CaEuZn3Ge6 (Cmcm)

The starting structure is that of Ca2Zn3Sn6 (Cmcm), with the Ca on one of its sites replaced by Eu, and Sn replaced by Ge.

VASP relaxed the atoms and the lattice in PBE+U, with PBE PAW potentials (Ca_pv, Zn, Ge_d, Eu), a 520 eV cutoff, Gaussian smearing of 0.1 eV, U = 6 eV on Eu f and 5×5×5 k-points along the computed cell's own vectors. The spins are collinear and spin–orbit coupling is left out, so no moment has an orbital part. An atom's moment is the part within a sphere round it, so the atoms' moments needn't add up to the cell's. In a test, a search of spin orders like the one below ended with antiparallel spins for three in four known antiferromagnets, and with parallel ones for seven in eight ferromagnets.

Computing times, on virtual CPUs of a shared Intel Xeon server
Method | k-points | Work | Runs | Total CPU time
PBE+U (VASP) | 5×5×5 | 1 cell of 22 atoms, relaxed | 5 | 60 h
A total includes any relaxation, mostly from another method's geometry, and further runs for band edges, spin states, other properties or references, whose cells and meshes can differ.

The PBE+U formation energy is against the pure elements, each relaxed by the same method, and has no fitted corrections. In a test on known compounds, such values lay typically 0.05 eV per atom from measured enthalpies, and over 0.18 in one case of ten. It doesn't show whether the crystal is stable against other compounds.

The crystal is orthorhombic (Cmcm). Its 22-atom cell in extended XYZ format, in Å:
22
Lattice="0 0 -5.9787 -5.9612 0 0 -2.9806 12.658 0" pbc="T T T"
Ca -2.981 10.044 -4.484
Ca -5.961 2.614 -1.495
Zn -1.561 0 -2.989
Zn -1.561 0 0
Zn -4.4 0 -2.989
Zn -4.4 0 0
Zn -5.961 4.012 -4.484
Zn -2.981 8.646 -1.495
Ge -7.255 7.564 -3.201
Ge -4.274 5.094 -2.777
Ge -7.255 7.564 -5.767
Ge -4.274 5.094 -0.212
Ge -1.687 5.094 -2.777
Ge -4.668 7.564 -3.201
Ge -1.687 5.094 -0.212
Ge -4.668 7.564 -5.767
Ge -5.961 1.455 -4.484
Ge -2.981 11.203 -1.495
Ge -5.961 11.004 -4.484
Ge -2.981 1.654 -1.495
Eu -2.981 2.626 -4.484
Eu -5.961 10.032 -1.495

Spin moments in μB, in the same order of atoms:
PBE+U: 0.00 0.00 0.00 0.00 0.00 0.00 0.00 0.00 0.00 0.00 0.00 0.00 0.00 0.00 0.00 0.00 0.00 0.00 0.01 −0.01 6.70 −6.70

Net spin moment of the 22-atom cell: PBE+U gives 0.00 μB
Formation energy: PBE+U gives −0.300 eV/atom
Volume: PBE+U gives 20.51 Å³ per atom

In PBE+U the state given has antiparallel spins that cancel, and no gap or one of under 0.1 eV. Its spins started with sizes of 7 μB on Eu. The crystal was first relaxed from a start with parallel spins, and one other pattern of signs was then tried at that geometry. That lay 2 meV per atom of Eu below the first state, so it was relaxed in its turn and is the one given. The first had parallel spins, with a net moment of 13.94 μB for this cell. So small a difference leaves the true order open. The relaxation kept the symmetry of the atoms and their starting spins. Any distortions of under 0.02 Å were then averaged out.